Relaxed structures: WMoS2Te2

One point defect at a time was put into WMoS2Te2: Mo vacancy; W vacancy; S-on-W antisite. The perfect cell has 24 atoms. Its lattice was held, and the atoms relaxed.

A neutral Mo vacancy in WMoS2Te2 (P-6m2), 24-atom cell, relaxed in rev-vdW-DF2 (VASP):
{"group": "P-6m2", "cell": {"a": 6.67, "c": 13.301}, "sites": [["Mo", "3j", 0.174, 0.3479, 0], ["S", "2i", "2/3", "1/3", 0.3855], ["S", "6n", 0.1665, 0.333, 0.3853], ["Te", "2h", "1/3", "2/3", 0.1466], ["Te", "6n", 0.3459, 0.173, 0.1389], ["W", "1d", "1/3", "2/3", 0.5], ["W", "3k", 0.3334, 0.1667, 0.5]]}

A neutral S-on-W antisite in WMoS2Te2 (P-6m2), 24-atom cell, relaxed in rev-vdW-DF2 (VASP):
{"group": "Amm2", "cell": {"a": 13.301, "b": 6.67, "c": 11.553}, "sites": [["Mo", "2a", 0, 0, 0.4977], ["Mo", "2a", 0, 0, 0.9976], ["Mo", "4d", 0, 0.2494, 0.2484], ["S", "2b", 0.5, 0, 0.2386], ["S", "4c", 0.3849, 0, 0.9929], ["S", "4c", 0.3869, 0, 0.4994], ["S", "8f", 0.3838, 0.2359, 0.7502], ["Te", "4c", 0.1426, 0, 0.6649], ["Te", "4c", 0.1431, 0, 0.1645], ["Te", "8f", 0.1434, 0.2498, 0.4148], ["W", "2b", 0.5, 0, 0.6673], ["W", "4e", 0.5, 0.239, 0.9153]]}
